Relaxed structures: Sr2Pd5Au5

In Sr2Pd5Au5, one Au atom in 10 (12-fold site) was replaced by Ag or In. All runs used one cell of 24 atoms, in which the atoms and the lattice relaxed.

Sr2Pd5Au5 (Pmmm), relaxed in r2SCAN:
{"group": "Pmmm", "cell": {"a": 4.476, "b": 5.539, "c": 9.648}, "sites": [["Au", "1f", 0.5, 0.5, 0], ["Au", "2q", 0, 0, 0.3335], ["Au", "2r", 0, 0.5, 0.1738], ["Pd", "1d", 0.5, 0, 0.5], ["Pd", "4v", 0.5, 0.2493, 0.2513], ["Sr", "1a", 0, 0, 0], ["Sr", "1g", 0, 0.5, 0.5]]}

Sr2Pd5Au5 (Pmmm), relaxed in PBEsol:
{"group": "Pmmm", "cell": {"a": 4.452, "b": 5.472, "c": 9.54}, "sites": [["Au", "1f", 0.5, 0.5, 0], ["Au", "2q", 0, 0, 0.3333], ["Au", "2r", 0, 0.5, 0.1736], ["Pd", "1d", 0.5, 0, 0.5], ["Pd", "4v", 0.5, 0.2495, 0.2518], ["Sr", "1a", 0, 0, 0], ["Sr", "1g", 0, 0.5, 0.5]]}

Sr2Pd5Au5 (Pmmm), relaxed in HSE03:
{"group": "Pmmm", "cell": {"a": 4.478, "b": 5.58, "c": 9.688}, "sites": [["Au", "1f", 0.5, 0.5, 0], ["Au", "2q", 0, 0, 0.3336], ["Au", "2r", 0, 0.5, 0.1734], ["Pd", "1d", 0.5, 0, 0.5], ["Pd", "4v", 0.5, 0.249, 0.2503], ["Sr", "1a", 0, 0, 0], ["Sr", "1g", 0, 0.5, 0.5]]}

Sr2Pd5Au5 (Pmmm), relaxed in HSE06:
{"group": "Pmmm", "cell": {"a": 4.475, "b": 5.579, "c": 9.683}, "sites": [["Au", "1f", 0.5, 0.5, 0], ["Au", "2q", 0, 0, 0.3336], ["Au", "2r", 0, 0.5, 0.1734], ["Pd", "1d", 0.5, 0, 0.5], ["Pd", "4v", 0.5, 0.249, 0.2502], ["Sr", "1a", 0, 0, 0], ["Sr", "1g", 0, 0.5, 0.5]]}

Ag substituting for Au (12-fold site) in Sr2Pd5Au5 (Pmmm), 1 in 10, relaxed in r2SCAN:
{"group": "Fmm2", "cell": {"a": 8.951, "b": 11.081, "c": 19.29}, "sites": [["Ag", "4a", 0, 0, 0.8374], ["Au", "4a", 0, 0, 0.1625], ["Au", "4a", 0, 0, 0.3368], ["Au", "4a", 0, 0, 0.6646], ["Au", "8c", 0, 0.2456, 0.9162], ["Au", "8c", 0, 0.2497, 0.5829], ["Au", "8d", 0.2495, 0, 0.7505], ["Pd", "8b", 0.25, 0.25, 0.4998], ["Pd", "16e", 0.2482, 0.1253, 0.3755], ["Pd", "16e", 0.2496, 0.1254, 0.6246], ["Sr", "4a", 0, 0, 0.0012], ["Sr", "4a", 0, 0, 0.4999], ["Sr", "8c", 0, 0.248, 0.2492]]}

Ag substituting for Au (12-fold site) in Sr2Pd5Au5 (Pmmm), 1 in 10, relaxed in PBEsol:
{"group": "Fmm2", "cell": {"a": 8.904, "b": 10.945, "c": 19.068}, "sites": [["Ag", "4a", 0, 0, 0.8368], ["Au", "4a", 0, 0, 0.1625], ["Au", "4a", 0, 0, 0.3369], ["Au", "4a", 0, 0, 0.6646], ["Au", "8c", 0, 0.2468, 0.9163], ["Au", "8c", 0, 0.25, 0.0831], ["Au", "8d", 0.25, 0, 0.2504], ["Pd", "8b", 0.25, 0.25, 0.4998], ["Pd", "16e", 0.2487, 0.1252, 0.3758], ["Pd", "16e", 0.2495, 0.1253, 0.6243], ["Sr", "4a", 0, 0, 0.0007], ["Sr", "4a", 0, 0, 0.5001], ["Sr", "8c", 0, 0.2483, 0.2494]]}

Ag substituting for Au (12-fold site) in Sr2Pd5Au5 (Pmmm), 1 in 10, relaxed in HSE03:
{"group": "Fmm2", "cell": {"a": 8.962, "b": 11.164, "c": 19.369}, "sites": [["Ag", "4a", 0, 0, 0.837], ["Au", "4a", 0, 0, 0.1623], ["Au", "4a", 0, 0, 0.3368], ["Au", "4a", 0, 0, 0.6648], ["Au", "8c", 0, 0.2462, 0.9165], ["Au", "8c", 0, 0.25, 0.583], ["Au", "8d", 0.2497, 0, 0.2503], ["Pd", "8b", 0.25, 0.25, 0.4998], ["Pd", "16e", 0.2482, 0.1256, 0.375], ["Pd", "16e", 0.2495, 0.1256, 0.6251], ["Sr", "4a", 0, 0, 0.0011], ["Sr", "4a", 0, 0, 0.5001], ["Sr", "8c", 0, 0.2476, 0.2492]]}

Ag substituting for Au (12-fold site) in Sr2Pd5Au5 (Pmmm), 1 in 10, relaxed in HSE06:
{"group": "Fmm2", "cell": {"a": 8.955, "b": 11.161, "c": 19.359}, "sites": [["Ag", "4a", 0, 0, 0.837], ["Au", "4a", 0, 0, 0.1623], ["Au", "4a", 0, 0, 0.3368], ["Au", "4a", 0, 0, 0.6648], ["Au", "8c", 0, 0.2463, 0.9165], ["Au", "8c", 0, 0.25, 0.583], ["Au", "8d", 0.2497, 0, 0.2503], ["Pd", "8b", 0.25, 0.25, 0.4998], ["Pd", "16e", 0.2482, 0.1257, 0.3749], ["Pd", "16e", 0.2495, 0.1256, 0.6251], ["Sr", "4a", 0, 0, 0.0011], ["Sr", "4a", 0, 0, 0.5001], ["Sr", "8c", 0, 0.2476, 0.2492]]}

In substituting for Au (12-fold site) in Sr2Pd5Au5 (Pmmm), 1 in 10, relaxed in r2SCAN:
{"group": "Fmm2", "cell": {"a": 8.883, "b": 11.185, "c": 19.459}, "sites": [["Au", "4a", 0, 0, 0.1654], ["Au", "4a", 0, 0, 0.337], ["Au", "4a", 0, 0, 0.663], ["Au", "8c", 0, 0.2471, 0.5824], ["Au", "8c", 0, 0.2482, 0.9165], ["Au", "8d", 0.2459, 0, 0.7497], ["In", "4a", 0, 0, 0.8407], ["Pd", "8b", 0.25, 0.25, 0.4994], ["Pd", "16e", 0.2474, 0.1257, 0.8747], ["Pd", "16e", 0.2487, 0.1257, 0.1245], ["Sr", "4a", 0, 0, 0.0085], ["Sr", "4a", 0, 0, 0.4997], ["Sr", "8c", 0, 0.2428, 0.2462]]}

In substituting for Au (12-fold site) in Sr2Pd5Au5 (Pmmm), 1 in 10, relaxed in PBEsol:
{"group": "Fmm2", "cell": {"a": 8.832, "b": 11.06, "c": 19.24}, "sites": [["Au", "4a", 0, 0, 0.1647], ["Au", "4a", 0, 0, 0.3371], ["Au", "4a", 0, 0, 0.6634], ["Au", "8c", 0, 0.2476, 0.5825], ["Au", "8c", 0, 0.2489, 0.9168], ["Au", "8d", 0.2474, 0, 0.7496], ["In", "4a", 0, 0, 0.8398], ["Pd", "8b", 0.25, 0.25, 0.4996], ["Pd", "16e", 0.2478, 0.1258, 0.8751], ["Pd", "16e", 0.249, 0.1257, 0.1243], ["Sr", "4a", 0, 0, 0.0074], ["Sr", "4a", 0, 0, 0.5], ["Sr", "8c", 0, 0.2426, 0.2465]]}

In substituting for Au (12-fold site) in Sr2Pd5Au5 (Pmmm), 1 in 10, relaxed in HSE03:
{"group": "Fmm2", "cell": {"a": 8.9, "b": 11.252, "c": 19.523}, "sites": [["Au", "4a", 0, 0, 0.1658], ["Au", "4a", 0, 0, 0.3369], ["Au", "4a", 0, 0, 0.6634], ["Au", "8c", 0, 0.2471, 0.5823], ["Au", "8c", 0, 0.2499, 0.9164], ["Au", "8d", 0.2464, 0, 0.7497], ["In", "4a", 0, 0, 0.8404], ["Pd", "8b", 0.25, 0.25, 0.4994], ["Pd", "16e", 0.246, 0.1257, 0.8743], ["Pd", "16e", 0.2486, 0.1258, 0.1249], ["Sr", "4a", 0, 0, 0.0089], ["Sr", "4a", 0, 0, 0.5001], ["Sr", "8c", 0, 0.2425, 0.2459]]}

In substituting for Au (12-fold site) in Sr2Pd5Au5 (Pmmm), 1 in 10, relaxed in HSE06:
{"group": "Fmm2", "cell": {"a": 8.893, "b": 11.249, "c": 19.513}, "sites": [["Au", "4a", 0, 0, 0.1658], ["Au", "4a", 0, 0, 0.3369], ["Au", "4a", 0, 0, 0.6635], ["Au", "8c", 0, 0.2471, 0.5823], ["Au", "8c", 0, 0.2499, 0.4164], ["Au", "8d", 0.2464, 0, 0.7497], ["In", "4a", 0, 0, 0.8404], ["Pd", "8b", 0.25, 0.25, 0.4994], ["Pd", "16e", 0.2458, 0.1257, 0.8743], ["Pd", "16e", 0.2486, 0.1258, 0.125], ["Sr", "4a", 0, 0, 0.009], ["Sr", "4a", 0, 0, 0.5002], ["Sr", "8c", 0, 0.2425, 0.2459]]}
